Relaxed structures: Mg2Pb

Biaxial strain was applied to Mg2Pb in the (001) plane. Positive strain is tensile. The atoms and the rest of the lattice relaxed, so that the only stress is the imposed one.

Mg2Pb (Fm-3m), -1.5% biaxial strain in the (001) plane, relaxed in PBE (VASP):
{"group": "I4/mmm", "cell": {"a": 4.816, "c": 6.999}, "sites": [["Mg", "4d", 0, 0.5, 0.25], ["Pb", "2a", 0, 0, 0]]}

Mg2Pb (Fm-3m), -1.5% biaxial strain in the (001) plane, relaxed in PBEsol (SIESTA):
{"group": "I4/mmm", "cell": {"a": 4.784, "c": 6.948}, "sites": [["Mg", "4d", 0, 0.5, 0.25], ["Pb", "2a", 0, 0, 0]]}

Mg2Pb (Fm-3m), -0.75% biaxial strain in the (001) plane, relaxed in PBE (VASP):
{"group": "I4/mmm", "cell": {"a": 4.853, "c": 6.957}, "sites": [["Mg", "4d", 0, 0.5, 0.25], ["Pb", "2a", 0, 0, 0]]}

Mg2Pb (Fm-3m), -0.75% biaxial strain in the (001) plane, relaxed in PBEsol (SIESTA):
{"group": "I4/mmm", "cell": {"a": 4.82, "c": 6.907}, "sites": [["Mg", "4d", 0, 0.5, 0.25], ["Pb", "2a", 0, 0, 0]]}

Mg2Pb (Fm-3m), +0.75% biaxial strain in the (001) plane, relaxed in PBE (VASP):
{"group": "I4/mmm", "cell": {"a": 4.926, "c": 6.873}, "sites": [["Mg", "4d", 0, 0.5, 0.25], ["Pb", "2a", 0, 0, 0]]}

Mg2Pb (Fm-3m), +0.75% biaxial strain in the (001) plane, relaxed in PBEsol (SIESTA):
{"group": "I4/mmm", "cell": {"a": 4.893, "c": 6.832}, "sites": [["Mg", "4d", 0, 0.5, 0.25], ["Pb", "2a", 0, 0, 0]]}

Mg2Pb (Fm-3m), +1.5% biaxial strain in the (001) plane, relaxed in PBE (VASP):
{"group": "I4/mmm", "cell": {"a": 4.963, "c": 6.831}, "sites": [["Mg", "4d", 0, 0.5, 0.25], ["Pb", "2a", 0, 0, 0]]}

Mg2Pb (Fm-3m), +1.5% biaxial strain in the (001) plane, relaxed in r2SCAN (VASP):
{"group": "I4/mmm", "cell": {"a": 4.897, "c": 6.762}, "sites": [["Mg", "4d", 0, 0.5, 0.25], ["Pb", "2a", 0, 0, 0]]}

Mg2Pb (Fm-3m), +1.5% biaxial strain in the (001) plane, relaxed in PBEsol (SIESTA):
{"group": "I4/mmm", "cell": {"a": 4.93, "c": 6.787}, "sites": [["Mg", "4d", 0, 0.5, 0.25], ["Pb", "2a", 0, 0, 0]]}

Mg2Pb (Fm-3m), +1.5% biaxial strain in the (001) plane, other dimensions held, relaxed in PBE (VASP):
{"group": "I4/mmm", "cell": {"a": 4.963, "c": 6.914}, "sites": [["Mg", "4d", 0, 0.5, 0.25], ["Pb", "2a", 0, 0, 0]]}

Mg2Pb (Fm-3m), +1.5% biaxial strain in the (001) plane, other dimensions held, relaxed in PBEsol (SIESTA):
{"group": "I4/mmm", "cell": {"a": 4.93, "c": 6.868}, "sites": [["Mg", "4d", 0, 0.5, 0.25], ["Pb", "2a", 0, 0, 0]]}
